Li5Cr2Ni5O12 (C2)

The starting structure is Materials Project mp-774237.

Method
VASP relaxed the atoms and the lattice in PBE+U, with PBE PAW potentials (Li_sv, O, Cr_pv, Ni_pv), a 520 eV cutoff, Gaussian smearing of 0.05 eV, U = 3.7 eV on Cr d, U = 6.2 eV on Ni d and 5×5×3 k-points along the computed cell's own vectors. r2SCAN was run once at that geometry, with no U, from the same starting spins. Its potential for Cr has the 3p shell in the core. The spins are collinear and spin–orbit coupling is left out, so no moment has an orbital part. An atom's moment is the part within a sphere round it, so the atoms' moments needn't add up to the cell's. In a test, such moments on V to Ni lay typically 0.2 to 0.4 μB from measured ordered moments. In a test, a search of spin orders like the one below ended with antiparallel spins for three in four known antiferromagnets, and with parallel ones for seven in eight ferromagnets.

Computing times, on virtual CPUs of a shared Intel Xeon server
Method | k-points | Work | Runs | Total CPU time
PBE+U (VASP) | 5×5×3 | 1 cell of 24 atoms, relaxed | 19 | 33 h
r2SCAN (VASP) | 5×5×3 | 1 cell of 24 atoms, fixed geometry | 1 | 90 min
A total includes any relaxation, mostly from another method's geometry, and further runs for band edges, spin states, other properties or references, whose cells and meshes can differ.

In a metal, r2SCAN tends to overstate moments. The PBE+U formation energy is against the pure elements, each relaxed by the same method but with no U on Cr or Ni. It includes the fitted corrections of Wang et al. (2021) that the Materials Project uses: −0.687 eV for each O, −1.999 eV for each Cr and −2.541 eV for each Ni. In a test on known compounds, such values lay typically 0.05 eV per atom from measured enthalpies, and over 0.18 in one case of ten. It doesn't show whether the crystal is stable against other compounds.

Structure
The crystal is monoclinic (C2). Its 24-atom cell in POSCAR format:
Li5Cr2Ni5O12
1.0
2.512 -4.4511 0.004
2.512 4.4511 0.004
-1.8453 0 9.569
Li O Cr Ni
5 12 2 5
Direct
0.1661 0.3309 0.7563
0.3265 0.1658 0.2443
0.6691 0.8339 0.2437
0.8342 0.6735 0.7557
0.9165 0.0835 0
0.9649 0.7724 0.1194
0.2276 0.0351 0.8806
0.1137 0.6104 0.614
0.3896 0.8863 0.386
0.2899 0.4796 0.1177
0.5204 0.7101 0.8823
0.48 0.2871 0.6191
0.7129 0.52 0.3809
0.5948 0.111 0.117
0.889 0.4052 0.883
0.7902 0.977 0.6206
0.023 0.2098 0.3794
0.2524 0.7476 0
0.7508 0.2492 0.5
0.082 0.918 0.5
0.9967 0.4921 0.2457
0.5079 0.0033 0.7543
0.421 0.579 0.5
0.5808 0.4192 0

Spin moments in μB, in the same order of atoms:
PBE+U: 0.00 0.00 0.00 0.00 0.00 −0.05 −0.05 0.02 0.02 −0.04 −0.04 0.04 0.04 −0.03 −0.03 0.02 0.02 2.15 2.24 1.74 1.75 1.75 1.74 1.61
r2SCAN: 0.00 0.00 0.00 0.00 0.00 0.02 0.02 0.09 0.09 −0.02 −0.02 0.08 0.08 0.05 0.05 0.07 0.07 2.33 2.52 1.52 1.55 1.55 1.52 1.21

Results
Net spin moment of the 24-atom cell: PBE+U gives 13.00 μB, r2SCAN gives 13.00 μB
Formation energy: PBE+U gives −1.767 eV/atom
Volume: PBE+U gives 8.92 Å³ per atom

In PBE+U the state given has parallel spins, and no gap or one of under 0.1 eV. Its spins started with sizes of 4 μB on Cr and 3 μB on Ni. The crystal was first relaxed from a start with parallel spins, and two other patterns of signs were then tried at that geometry. The first state is the one given. The nearest other had antiparallel spins that don't cancel, with a net moment of 5.00 μB for this cell, and lay 7 meV per atom of Cr or Ni above it. So small a difference leaves the true order open. The relaxation kept the symmetry of the atoms and their starting spins. Any distortions of under 0.02 Å were then averaged out.